Relaxed structures from a DFT study of interstitial K in ZrSiO4 (I41/amd)

They can include metastable forms and reference structures, such as a clean host or a free molecule. Learned potentials proposed many of the starting structures, and made any amorphous part.

A periodic cell (KO64Si16Zr16, charge +1), relaxed in r2SCAN:
97
Lattice="6.6226 -6.6226 5.988 6.6226 6.6226 5.988 -6.6226 -6.6226 5.988" pbc="T T T"
K 1.619 0.034 2.231
O 1.181 -2.108 2.707
O -1.229 -1.699 2.651
Si -0.029 -1.792 3.747
Zr 3.425 1.741 3.775
O 3.268 -0.442 4.102
O 3.4 -2.881 4.168
O 0.081 -0.445 4.671
O -0.105 -2.906 4.899
Zr 0.014 -4.983 5.236
Si 3.308 -1.637 5.221
O -2.064 -4.865 5.577
O 4.498 -4.948 5.625
O 2.106 1.653 5.611
O 2.081 -4.953 5.662
O 4.53 1.649 5.663
O -4.524 -5.05 5.808
O 2.081 -1.676 6.283
O 4.525 -1.581 6.291
Si 3.303 -4.957 6.732
Si -3.176 -4.938 6.73
Zr -0.003 -1.659 6.743
Zr 6.617 -1.608 6.714
Si 3.292 1.653 6.729
Zr 6.535 4.851 6.701
O 6.489 -3.637 7.097
O 6.57 2.826 7.103
O -0.003 -6.188 7.166
O 6.317 -6.044 7.189
O -0.001 -3.744 7.19
O 6.641 0.433 7.153
O 3.304 -6.179 7.801
O -2.859 -6.145 7.774
O -3.269 -3.737 7.823
O 3.31 -3.734 7.799
O 3.285 0.437 7.802
O 3.289 2.877 7.793
Zr -3.14 -8.453 8.229
Zr 3.305 -8.27 8.237
Si 0.008 -4.97 8.237
Si 6.408 -4.753 8.232
Zr 3.306 -1.652 8.231
Si 6.624 1.645 8.228
O 1.247 -8.261 8.644
O -1.161 -8.329 8.653
O 5.388 -1.654 8.665
O -1.224 -1.634 8.67
O 1.218 -1.632 8.661
O 7.834 -1.649 8.662
O 1.223 -4.986 9.309
O 7.702 -4.671 9.274
O 5.397 1.654 9.273
O 7.843 1.658 9.298
O -1.172 -4.915 9.361
O 5.293 -4.832 9.369
Si 0.056 -8.293 9.73
Si 0.001 -1.638 9.734
Si 6.612 -1.648 9.732
Zr 9.936 1.634 9.744
Zr 3.314 1.656 9.72
Zr 3.264 -4.962 9.751
O 3.285 -9.5 10.155
O 3.311 -7.059 10.152
O 3.239 -2.869 10.17
O 9.944 -2.856 10.158
O 3.329 -0.428 10.181
O 9.922 -0.429 10.16
O 0.046 -9.507 10.785
O 0.007 -7.058 10.778
O 0.003 -2.876 10.8
O 6.605 -2.844 10.836
O 6.608 -0.427 10.802
O 0.002 -0.454 10.853
Zr -0.023 -11.582 11.238
Si 3.31 -8.278 11.226
Zr 0.017 -4.985 11.224
Zr 6.612 -4.946 11.215
Si 3.292 -1.655 11.243
Si 9.914 -1.638 11.226
O 2.09 -4.974 11.673
O 4.538 -5.015 11.667
O 2.09 -8.279 12.299
O 4.531 -8.253 12.297
O 4.537 -1.743 12.294
O 11.133 -1.67 12.292
O 8.706 -1.645 12.293
O 2.094 -1.619 12.359
Si 3.325 -5.024 12.722
Zr 6.642 -1.66 12.705
O 6.652 -6.193 13.12
O 6.655 -3.759 13.155
O 3.291 -6.215 13.807
O 3.362 -3.808 13.8
Zr 3.302 -8.27 14.215
Si 6.643 -4.989 14.22
O 5.414 -5.001 15.286
O 7.848 -4.996 15.32

A periodic cell (KO64Si16Zr16, charge -1), relaxed in r2SCAN:
97
Lattice="6.6226 -6.6226 5.988 6.6226 6.6226 5.988 -6.6226 -6.6226 5.988" pbc="T T T"
O 1.194 -1.594 2.621
O -1.248 -1.744 2.707
Si 0.01 -1.646 3.729
Zr 3.339 1.672 3.734
O 3.265 -2.858 4.185
O 3.305 -0.418 4.156
O 0.071 -2.857 4.812
O -0.026 -0.419 4.8
Zr 0.057 -4.955 5.219
Si 3.3 -1.63 5.239
O 4.477 -4.881 5.612
O -1.973 -4.827 5.602
O 2.079 1.649 5.65
O 2.081 -4.972 5.682
O -4.366 -4.599 5.682
O 4.515 1.645 5.676
O 2.086 -1.616 6.322
O 4.525 -1.631 6.306
Si 3.313 -4.95 6.732
Si -3.094 -4.745 6.739
Zr 6.631 -1.66 6.727
Zr 0.001 -1.639 6.744
Si 3.29 1.65 6.74
Zr 6.474 4.833 6.746
K -4.92 -6.54 6.766
O 0.008 -6.159 7.17
O 6.13 -6.166 7.238
O -0.006 -3.718 7.184
O 6.582 -3.736 7.178
O 6.632 0.389 7.165
O 6.59 2.789 7.162
O 3.31 -6.163 7.814
O -2.942 -6.016 7.797
O 3.311 -3.728 7.79
O 3.293 0.439 7.831
O 3.278 2.872 7.809
O -3.182 -3.624 7.878
Zr -3.255 -8.311 8.234
Zr 3.307 -8.265 8.236
Si 6.477 -4.953 8.248
Si 0.005 -4.944 8.247
Zr 3.309 -1.647 8.226
Si 6.615 1.594 8.24
O -1.168 -8.258 8.661
O 1.249 -8.242 8.674
O 1.224 -1.662 8.683
O 7.834 -1.65 8.662
O -1.215 -1.57 8.679
O 5.393 -1.628 8.671
O 7.832 -5.056 9.169
O 1.235 -4.942 9.305
O 5.396 1.613 9.295
O 7.843 1.633 9.297
O -1.18 -4.928 9.36
O 5.374 -4.849 9.411
Si 0.03 -8.235 9.737
Zr 3.295 -4.968 9.739
Si 6.618 -1.65 9.737
Zr 9.945 1.679 9.736
Si 0.001 -1.628 9.757
Zr 3.314 1.699 9.751
O 3.336 -9.444 10.114
O 3.398 -2.887 10.07
O 3.324 -7.028 10.17
O 9.871 -2.869 10.173
O 9.9 -0.422 10.177
O 3.22 -0.43 10.292
O 0.006 -9.436 10.81
O 0.021 -7.015 10.8
O -0.09 -2.886 10.781
O 6.647 -2.874 10.803
O 6.614 -0.43 10.808
O 0.06 -0.446 10.871
Zr -0.046 -11.521 11.234
Si 3.32 -8.259 11.226
Zr -0.002 -4.957 11.239
Zr 6.614 -4.957 11.248
Si 3.313 -1.774 11.226
Si 9.858 -1.651 11.232
O 2.1 -4.952 11.66
O 4.537 -4.955 11.688
O 2.104 -2.1 12.248
O 2.105 -8.261 12.302
O 4.545 -8.271 12.292
O 4.537 -1.684 12.289
O 11.053 -1.684 12.309
O 8.655 -1.629 12.308
Si 3.313 -4.953 12.742
Zr 6.607 -1.634 12.742
O 6.65 -6.177 13.15
O 6.636 -3.741 13.168
O 3.289 -6.186 13.792
O 3.376 -3.788 13.86
Si 6.634 -4.966 14.235
Zr 3.311 -8.21 14.253
O 5.403 -5.004 15.286
O 7.845 -4.961 15.318

A periodic cell (KO64Si16Zr16, atomic moments summing to 0.8 μB), relaxed in r2SCAN:
97
Lattice="6.6226 -6.6226 5.988 6.6226 6.6226 5.988 -6.6226 -6.6226 5.988" pbc="T T T"
O 1.198 -1.605 2.618
O -1.243 -1.739 2.695
Si 0.009 -1.646 3.73
Zr 3.339 1.678 3.735
O 3.303 -0.424 4.137
O 3.281 -2.858 4.18
O 0.07 -2.858 4.809
O -0.024 -0.418 4.796
Zr 0.054 -4.954 5.221
Si 3.303 -1.624 5.238
O 4.477 -4.889 5.612
O -1.973 -4.817 5.604
O 2.082 1.645 5.646
O 2.083 -4.973 5.673
O -4.372 -4.627 5.694
O 4.517 1.638 5.676
O 2.089 -1.614 6.318
O 4.528 -1.622 6.304
Si 3.307 -4.953 6.734
Si -3.09 -4.736 6.741
Zr 6.631 -1.651 6.734
Zr 0 -1.639 6.744
Si 3.29 1.649 6.741
Zr 6.464 4.821 6.744
K -4.927 -6.557 6.762
O 0.008 -6.162 7.171
O 6.147 -6.145 7.221
O -0.001 -3.718 7.182
O 6.586 -3.729 7.167
O 6.64 0.399 7.162
O 6.583 2.8 7.159
O 3.308 -6.167 7.812
O -2.974 -6.016 7.789
O 3.309 -3.728 7.786
O 3.289 0.441 7.836
O 3.276 2.874 7.809
O -3.179 -3.619 7.879
Zr -3.248 -8.346 8.248
Zr 3.298 -8.266 8.245
Si 0.007 -4.944 8.246
Si 6.482 -4.938 8.249
Zr 3.31 -1.648 8.23
Si 6.615 1.601 8.239
O -1.185 -8.268 8.664
O 1.236 -8.249 8.672
O 1.225 -1.661 8.688
O -1.217 -1.57 8.68
O 5.396 -1.625 8.666
O 7.837 -1.649 8.664
O 7.834 -5.044 9.172
O 1.233 -4.942 9.309
O 5.397 1.615 9.294
O 7.845 1.645 9.295
O -1.184 -4.932 9.354
O 5.373 -4.847 9.405
Si 0.021 -8.244 9.737
Zr 3.296 -4.968 9.74
Si 6.618 -1.648 9.737
Zr 9.935 1.67 9.735
Si -0.001 -1.63 9.756
Zr 3.318 1.697 9.751
O 3.331 -9.449 10.12
O 3.406 -2.889 10.071
O 3.324 -7.031 10.164
O 9.877 -2.866 10.176
O 9.91 -0.42 10.179
O 3.227 -0.428 10.296
O -0.003 -9.452 10.808
O 0.014 -7.029 10.802
O -0.092 -2.883 10.791
O 6.646 -2.869 10.807
O 6.615 -0.427 10.808
O 0.045 -0.443 10.873
Zr -0.079 -11.513 11.22
Si 3.32 -8.257 11.228
Zr -0.001 -4.966 11.228
Zr 6.615 -4.956 11.245
Si 3.327 -1.775 11.225
Si 9.865 -1.651 11.235
O 2.096 -4.955 11.662
O 4.537 -4.956 11.69
O 2.101 -8.259 12.301
O 4.545 -8.267 12.294
O 2.12 -2.098 12.257
O 4.54 -1.681 12.303
O 11.065 -1.685 12.314
O 8.664 -1.623 12.312
Si 3.311 -4.959 12.739
Zr 6.614 -1.635 12.737
O 6.652 -6.174 13.155
O 6.644 -3.737 13.17
O 3.289 -6.183 13.8
O 3.372 -3.789 13.86
Zr 3.312 -8.21 14.25
Si 6.641 -4.962 14.236
O 5.406 -4.985 15.292
O 7.841 -4.963 15.335

A periodic cell (KO64Si16Zr16, charge +1), relaxed in r2SCAN:
97
Lattice="6.6226 -6.6226 5.988 6.6226 6.6226 5.988 -6.6226 -6.6226 5.988" pbc="T T T"
O -1.211 -1.671 2.698
O 1.237 -1.708 2.686
Si 0.024 -1.716 3.745
Zr 3.343 1.644 3.732
O 3.347 -2.888 4.135
O 3.348 -0.458 4.173
O -0.009 -2.907 4.83
O 0.063 -0.497 4.819
Zr -0.001 -4.963 5.235
Si 3.337 -1.688 5.239
O -4.539 -4.975 5.688
O -2.092 -4.972 5.674
O 2.098 -4.956 5.681
O 4.538 -4.949 5.668
O 2.162 1.6 5.655
O 4.569 1.667 5.657
O 2.108 -1.701 6.305
O 4.544 -1.692 6.334
Si -3.312 -4.971 6.746
Si 3.324 -4.958 6.744
Zr 6.633 -1.662 6.736
Si 3.374 1.636 6.739
Zr 0.006 -1.683 6.756
Zr 6.591 4.965 6.762
O 0.027 -6.168 7.17
O 6.55 -6.186 7.201
O -0.003 -3.745 7.167
O 6.634 -3.743 7.193
O 6.62 0.43 7.168
O 6.628 2.868 7.165
O 3.336 -6.192 7.812
O -3.309 -3.752 7.818
O 3.362 0.422 7.79
O 3.322 2.867 7.792
O -3.334 -6.163 7.857
O 3.324 -3.77 7.858
Zr -3.314 -8.263 8.219
Zr 3.338 -8.303 8.248
Si -0.003 -4.949 8.238
Zr 3.305 -1.656 8.243
Si 6.632 1.652 8.24
Si 6.602 -4.96 8.265
O -1.195 -8.295 8.603
O 1.201 -1.658 8.635
O 7.87 -1.603 8.599
O 1.227 -8.276 8.661
O -1.221 -1.646 8.665
O 5.413 -1.707 8.772
O -1.216 -4.964 9.301
O 1.217 -4.978 9.301
O 7.853 -5.044 9.311
O 5.41 1.645 9.31
O 7.852 1.686 9.313
O 5.417 -4.9 9.402
Si -0.011 -8.288 9.727
Zr 3.251 -5.076 9.706
Si 0.001 -1.653 9.735
Si 6.73 -1.644 9.733
Zr 9.944 1.64 9.744
Zr 3.314 1.7 9.717
O 3.261 -7.114 10.098
O 3.168 -0.33 10.079
O 3.335 -9.508 10.158
O 9.931 -2.887 10.171
O 3.105 -2.751 10.187
O 9.954 -0.443 10.197
O -0.015 -9.506 10.798
O -0.022 -7.062 10.791
O 0.002 -2.876 10.801
O 6.986 -2.853 10.789
O 0.006 -0.433 10.809
O 6.687 -0.428 10.816
Zr 0.004 -11.592 11.24
Si 3.32 -8.29 11.229
Zr 6.808 -5.141 11.233
Zr 0 -4.963 11.231
Si 9.96 -1.668 11.24
Si 3.131 -1.443 11.215
K 4.892 -3.329 11.492
O 2.08 -5.011 11.636
O 4.472 -5.501 11.707
O 2.093 -8.281 12.278
O 4.538 -8.294 12.301
O 11.169 -1.691 12.315
O 2.005 -1.558 12.346
O 4.403 -1.295 12.269
O 8.772 -1.616 12.355
Si 3.262 -5.153 12.741
Zr 6.753 -1.567 12.754
O 6.655 -3.764 13.123
O 6.73 -6.206 13.161
O 3.404 -3.791 13.654
O 3.171 -6.243 13.906
Zr 3.328 -8.313 14.232
Si 6.647 -4.97 14.222
O 5.405 -5.004 15.268
O 7.849 -4.923 15.305

A periodic cell (KO64Si16Zr16, charge +1), relaxed in r2SCAN:
97
Lattice="6.6226 -6.6226 5.988 6.6226 6.6226 5.988 -6.6226 -6.6226 5.988" pbc="T T T"
O -1.29 -1.848 2.568
O 1.154 -1.623 2.789
Si -0.202 -1.768 3.728
Zr 3.433 1.785 3.725
O 3.376 -2.971 4.14
O 3.742 -0.585 4.206
K 1.637 -0.122 4.742
O -0.027 -2.929 4.843
O -0.531 -0.554 4.773
Zr 0.009 -4.998 5.249
Si 3.532 -1.836 5.265
O -4.533 -5.002 5.684
O -2.09 -5.023 5.695
O 2.097 -4.994 5.675
O 4.54 -4.98 5.664
O 4.548 1.71 5.664
O 2.118 1.912 5.676
O 2.21 -1.786 6.273
O 4.636 -1.843 6.408
Si 3.321 -4.987 6.74
Si 3.328 1.716 6.744
Zr 6.619 4.952 6.738
Si -3.318 -5.005 6.757
Zr -0.081 -1.723 6.763
Zr 6.672 -1.671 6.756
O 6.652 -3.757 7.144
O 0.007 -6.203 7.18
O 6.6 -6.203 7.208
O 0.016 -3.768 7.174
O 6.614 0.421 7.169
O 6.666 2.855 7.16
O 3.304 0.423 7.735
O 3.332 -6.208 7.81
O -3.291 -3.761 7.816
O 3.299 -3.782 7.833
O -3.339 -6.187 7.89
O 3.335 2.875 7.863
Zr -3.269 -8.318 8.244
Zr 3.276 -8.289 8.229
Si 0.032 -4.983 8.239
Si 6.622 -4.946 8.238
Zr 3.318 -1.679 8.24
Si 6.627 1.641 8.241
O -1.184 -8.34 8.613
O 1.212 -1.657 8.623
O 1.221 -8.288 8.659
O 7.846 -1.673 8.684
O -1.213 -1.648 8.663
O 5.4 -1.633 8.69
O 1.236 -4.999 9.311
O -1.188 -4.948 9.306
O 5.391 -4.891 9.308
O 7.831 -4.876 9.326
O 5.404 1.642 9.312
O 7.847 1.629 9.311
Si 0.002 -8.3 9.731
Zr 3.296 -4.983 9.725
Si 0.019 -1.663 9.731
Si 6.616 -1.622 9.739
Zr 3.316 1.642 9.741
Zr 9.94 1.607 9.718
O 9.981 -2.837 10.119
O 3.287 -0.448 10.15
O 9.91 -0.438 10.148
O 3.316 -9.521 10.185
O 3.306 -7.077 10.163
O 3.28 -2.883 10.173
O 0.003 -9.529 10.784
O 0 -7.08 10.803
O 0.024 -2.888 10.796
O 6.578 -2.829 10.83
O 0.025 -0.452 10.813
O 6.645 -0.426 10.821
Zr 0.004 -11.606 11.224
Si 3.31 -8.294 11.237
Zr 0.013 -4.986 11.24
Zr 6.47 -4.809 11.244
Si 3.291 -1.656 11.239
Si 9.935 -1.642 11.226
O 2.071 -5.001 11.649
O 4.487 -4.931 11.661
O 2.091 -8.28 12.307
O 8.711 -1.679 12.289
O 2.092 -1.646 12.344
O 4.52 -1.643 12.307
O 11.157 -1.647 12.271
O 4.486 -8.356 12.366
Si 3.267 -4.97 12.731
Zr 6.62 -1.648 12.744
O 6.7 -6.193 13.053
O 6.575 -3.759 13.154
O 3.306 -6.201 13.779
O 3.276 -3.757 13.794
Zr 3.305 -8.271 14.215
Si 6.642 -5.014 14.197
O 5.414 -5.056 15.26
O 7.855 -4.992 15.274

A periodic cell (KO64Si16Zr16, charge -1), relaxed in r2SCAN:
97
Lattice="6.6226 -6.6226 5.988 6.6226 6.6226 5.988 -6.6226 -6.6226 5.988" pbc="T T T"
O -1.286 -1.618 2.759
O 1.142 -1.757 2.877
Zr 3.328 1.675 3.756
Si -0.095 -1.66 3.867
O 3.286 -2.877 4.149
O 3.236 -0.412 4.179
O -0.15 -2.878 4.919
O -0.056 -0.418 4.897
Si 3.247 -1.659 5.21
Zr 0.035 -4.97 5.27
O 4.531 -4.957 5.647
O -4.524 -4.982 5.709
O -2.08 -5.035 5.662
O 2.103 -4.917 5.67
O 4.522 1.635 5.695
O 2.097 1.66 5.676
O 4.486 -1.648 6.249
O 2.035 -1.686 6.305
Si 3.322 -4.98 6.72
Zr 6.614 -1.621 6.734
Si -3.284 -4.966 6.758
Zr -0.06 -1.639 6.792
Si 3.297 1.649 6.755
Zr 6.565 5.09 6.927
O 6.658 0.497 7.143
O 0.042 -6.174 7.226
O 6.453 -6.098 7.19
O -0.023 -3.735 7.207
O 6.656 -3.701 7.177
O 6.659 2.921 7.155
O 3.311 -6.193 7.809
O 3.31 -3.772 7.78
O -3.302 -3.708 7.797
O 3.26 0.426 7.807
O 3.319 2.853 7.841
O -3.146 -6.1 7.899
Zr 3.314 -1.676 8.143
Zr -3.436 -8.194 8.196
Si 6.642 1.702 8.236
Zr 3.277 -8.311 8.256
Si 0.024 -4.94 8.28
Si 6.643 -4.906 8.253
O 5.455 -1.525 8.442
O -1.286 -1.582 8.648
O -1.244 -8.261 8.653
O 1.198 -8.278 8.692
O 7.785 -1.608 8.694
O 1.184 -1.719 8.759
O 5.457 -4.969 9.347
O 7.886 -5.001 9.28
O 1.252 -4.873 9.35
O 5.41 1.637 9.296
O 7.848 1.74 9.313
O -1.193 -4.966 9.352
Si -0.053 -8.278 9.735
Zr 3.401 -5.026 9.684
Zr 9.92 1.685 9.731
Si -0.12 -1.624 9.76
Si 6.506 -1.561 9.815
Zr 3.311 1.606 9.755
O 3.836 -2.9 9.921
O 3.306 -7.086 10.15
O 3.368 -0.498 10.103
O 3.29 -9.527 10.195
O 9.922 -2.857 10.183
O 9.906 -0.415 10.204
Si 4.464 -1.562 10.748
O -0.025 -9.494 10.806
O -0.033 -7.045 10.795
O -0.251 -2.863 10.804
O 6.837 -2.909 10.793
O -0.05 -0.405 10.82
O 7.001 -0.329 10.853
Si 3.292 -8.29 11.246
Zr -0.056 -4.987 11.25
Zr 0.001 -11.578 11.253
Zr 6.656 -4.924 11.255
K 2.049 -2.735 11.26
Si 9.905 -1.641 11.264
O 2.118 -5.109 11.629
O 4.55 -4.967 11.673
O 2.069 -8.252 12.309
O 4.494 -8.248 12.325
O 4.468 -1.713 12.368
O 8.717 -1.697 12.375
O 11.104 -1.619 12.357
Si 3.32 -5.007 12.731
O 1.868 -1.102 12.744
Zr 6.643 -1.639 12.766
O 6.655 -6.174 13.199
O 6.645 -3.73 13.178
O 3.209 -3.725 13.717
O 3.324 -6.179 13.84
Zr 3.207 -8.264 14.258
Si 6.629 -4.947 14.251
O 7.843 -4.956 15.332
O 5.391 -4.924 15.292

A periodic cell (KO168Si42Zr42, charge +1), relaxed in r2SCAN:
253
Lattice="-13.2452 0 5.988 -6.6226 -13.2452 0 3.3113 3.3113 14.9701" pbc="T T T"
O -4.534 -8.259 0.332
Si -3.314 -4.955 0.742
O -6.752 -10.243 1.113
O -6.922 -12.653 1.197
O -9.953 -12.801 1.81
O -3.309 -6.17 1.82
O -3.313 -3.735 1.814
Si -6.836 -11.367 2.243
Zr -3.345 -1.644 2.241
Si -6.624 -4.931 2.252
O -1.239 -1.703 2.641
O -5.408 -8.253 2.677
O -7.851 -8.249 2.678
O -5.415 -1.641 2.671
O -12.056 -11.59 3.313
O -5.548 -11.291 3.29
O -7.844 -4.938 3.321
O -5.401 -4.945 3.319
O -7.957 -11.453 3.375
Si -6.629 -8.251 3.749
Zr -9.935 -4.97 3.74
Zr -3.312 -4.951 3.743
Si -6.632 -1.653 3.745
Zr -9.997 -11.579 3.757
O -9.964 -9.494 4.168
O -9.949 -7.056 4.17
O -3.315 -7.036 4.169
O -9.977 -2.877 4.188
O -3.299 -2.867 4.166
O -3.311 -0.43 4.157
O 0.076 -0.455 4.666
O -13.233 -9.51 4.81
O -13.249 -7.08 4.812
O -6.62 -7.031 4.818
O -6.602 -2.87 4.817
O -6.632 -0.436 4.822
O -6.656 -9.451 4.851
Zr -13.236 -11.589 5.228
Zr -6.638 -11.558 5.218
Si -9.946 -8.279 5.241
Zr -13.257 -5.019 5.22
Zr -6.615 -4.962 5.245
Si -3.291 -1.645 5.233
Si -9.943 -1.663 5.266
O -15.306 -11.463 5.589
O -11.155 -11.597 5.674
O -8.713 -11.613 5.678
O -11.162 -4.987 5.675
O -8.714 -4.997 5.656
O -4.529 -4.959 5.668
O -2.093 -4.983 5.67
O -17.767 -11.657 5.814
O -15.342 -8.282 6.309
O -11.163 -8.291 6.317
O -8.726 -8.279 6.314
O -4.535 -8.259 6.317
O -8.691 -1.749 6.313
O -4.508 -1.656 6.306
O -2.072 -1.62 6.304
O -11.141 -1.636 6.38
Si -9.928 -11.606 6.743
Si -16.422 -11.543 6.742
Zr -13.249 -8.302 6.742
Zr -6.632 -8.271 6.74
Si -9.929 -5.037 6.722
Si -3.311 -4.97 6.742
Zr -13.344 -1.795 6.705
Zr -6.567 -1.661 6.724
O -6.603 -10.383 7.146
O -13.31 -3.828 7.105
O 0.031 0.427 7.116
O -13.243 -10.386 7.165
O -13.243 -6.229 7.164
O -6.625 -6.185 7.165
O -6.615 -3.747 7.165
O -6.609 0.423 7.173
O -9.926 -10.384 7.809
O -16.513 -10.343 7.84
O -9.938 -6.231 7.812
O -3.317 -6.186 7.821
O -9.887 -3.822 7.809
O -3.296 -3.745 7.808
O -3.309 0.422 7.813
O -9.479 0.492 7.779
Si -13.206 -11.6 8.24
Zr -9.938 -8.31 8.235
Zr -3.317 -8.274 8.246
Zr -16.563 -8.24 8.234
Si -13.248 -5.01 8.233
Si -6.619 -4.97 8.238
Zr -9.747 -1.843 8.236
Zr -3.277 -1.659 8.235
K -11.626 0.03 8.232
Si 0.018 1.636 8.211
O -1.194 -1.654 8.65
O -14.47 -8.29 8.666
O -12.028 -8.306 8.666
O -7.843 -8.29 8.658
O -5.402 -8.282 8.661
O -12.074 -2.119 8.691
O -7.766 -1.704 8.662
O -5.355 -1.656 8.658
O -11.986 -11.604 9.305
O -14.464 -4.976 9.306
O -12.023 -4.992 9.299
O -7.841 -4.976 9.309
O -5.4 -4.967 9.308
O -1.203 1.631 9.284
O 1.23 1.64 9.294
O -14.388 -11.533 9.366
Si -13.248 -8.295 9.736
Si -6.623 -8.286 9.73
Zr -9.932 -5.023 9.748
Zr -3.309 -4.967 9.736
Si -13.285 -1.801 9.729
Si -6.55 -1.665 9.746
Si 0.023 -1.66 9.726
Zr -3.286 1.642 9.726
Zr -16.42 -11.489 9.764
O -9.953 -0.45 10.089
O -16.535 -9.462 10.173
O -9.931 -9.516 10.159
O -9.941 -7.082 10.16
O -3.298 -7.062 10.176
O -9.835 -2.9 10.157
O -3.297 -2.876 10.155
O -3.288 -0.441 10.156
O -13.237 -9.503 10.822
O -6.621 -9.507 10.798
O -13.25 -7.073 10.806
O -6.621 -7.066 10.803
O -6.587 -2.879 10.812
O -6.599 -0.432 10.795
O 0.02 -0.44 10.797
O -13.364 -2.92 10.882
Si -9.94 -8.3 11.233
Si -3.302 -8.284 11.246
Si -16.556 -8.238 11.245
Zr -13.253 -5.002 11.247
Zr -6.62 -4.976 11.229
Si -3.3 -1.658 11.228
Si -9.92 -1.649 11.203
Zr -6.571 1.66 11.249
Zr 0.006 1.652 11.216
O -17.751 -11.588 11.595
O -11.152 -4.964 11.645
O -4.532 -4.958 11.65
O -2.092 -4.945 11.643
O -2.076 1.655 11.647
O -15.325 -11.577 11.657
O -8.716 -4.991 11.651
O -4.509 1.653 11.652
O 2.092 1.67 11.662
O -15.337 -8.259 12.313
O -11.16 -8.287 12.303
O -8.72 -8.284 12.299
O -4.527 -8.292 12.313
O -11.151 -1.681 12.259
O -2.084 -1.653 12.301
O -8.706 -1.614 12.281
O -4.524 -1.645 12.298
Si -16.568 -11.586 12.717
Zr -13.247 -8.287 12.735
Zr -6.634 -8.274 12.72
Si -9.934 -4.967 12.724
Si -3.309 -4.952 12.715
Zr -13.232 -1.671 12.721
Zr -6.613 -1.656 12.727
Zr -0.001 -1.662 12.717
Si -3.292 1.661 12.724
O -6.635 -10.369 13.144
O -6.63 -6.176 13.143
O -6.638 -3.74 13.144
O -0.013 0.432 13.138
O -13.24 -10.375 13.16
O -13.242 -6.195 13.156
O -13.23 -3.755 13.173
O -6.618 0.436 13.152
O -16.57 -10.367 13.789
O -9.934 -10.366 13.793
O -9.946 -6.184 13.797
O -3.295 -6.171 13.778
O -9.928 -3.74 13.785
O -3.313 -3.726 13.786
O -9.947 0.435 13.78
O -3.306 0.443 13.794
Zr -9.944 -8.274 14.217
Zr -3.349 -8.252 14.24
Si -13.241 -4.978 14.234
Si -6.632 -4.958 14.218
Zr -9.923 -1.655 14.209
Zr -3.309 -1.631 14.218
Si -6.628 1.65 14.231
Si -0.036 1.653 14.203
O -7.87 -8.278 14.64
O -5.451 -8.239 14.606
O -12.008 -1.654 14.633
O -7.84 -1.65 14.642
O -5.403 -1.646 14.647
O -1.224 -1.646 14.645
O -14.471 -8.291 14.653
O -12.034 -8.285 14.656
O -14.463 -4.981 15.3
O -12.023 -4.981 15.305
O -7.85 -4.961 15.291
O -5.412 -4.932 15.287
O -7.851 1.65 15.298
O 1.186 1.633 15.278
O -5.412 1.654 15.305
O -1.239 1.661 15.289
Si -13.254 -8.288 15.728
Si -6.65 -8.269 15.708
Zr -9.935 -4.965 15.717
Zr -3.321 -4.887 15.697
Si -6.623 -1.648 15.719
Zr -9.935 1.659 15.719
Zr -3.327 1.668 15.715
O -9.945 -9.498 16.135
O -9.942 -7.055 16.136
O -9.931 -2.871 16.133
O -3.316 -2.834 16.145
O -9.928 -0.43 16.141
O -3.313 -0.407 16.145
O -16.547 -9.5 16.154
O -13.26 -9.505 16.806
O -13.261 -7.069 16.802
O -6.646 -7.049 16.78
O -13.234 -2.88 16.783
O -6.626 -2.866 16.794
O -6.63 -0.43 16.796
Si -9.958 -8.276 17.2
Zr -13.25 -4.971 17.218
Zr -6.629 -4.96 17.212
Si -9.931 -1.654 17.208
Zr -6.629 1.654 17.233
O -11.16 -4.981 17.644
O -8.72 -4.966 17.632
O -8.714 1.672 17.661
O -4.546 1.655 17.654
O -15.339 -8.298 18.332
O -11.173 -8.289 18.266
O -11.151 -1.665 18.281
O -8.717 -1.659 18.289
Zr -13.248 -8.276 18.718
Si -9.935 -4.983 18.706
Si -9.937 1.671 18.725
O -13.289 -6.189 19.143
O -13.247 -3.749 19.133
O -6.605 2.881 19.182
O -9.949 0.425 19.783
O -9.937 2.854 19.845
Si -13.255 -4.964 20.209
O -12.034 -1.667 20.619
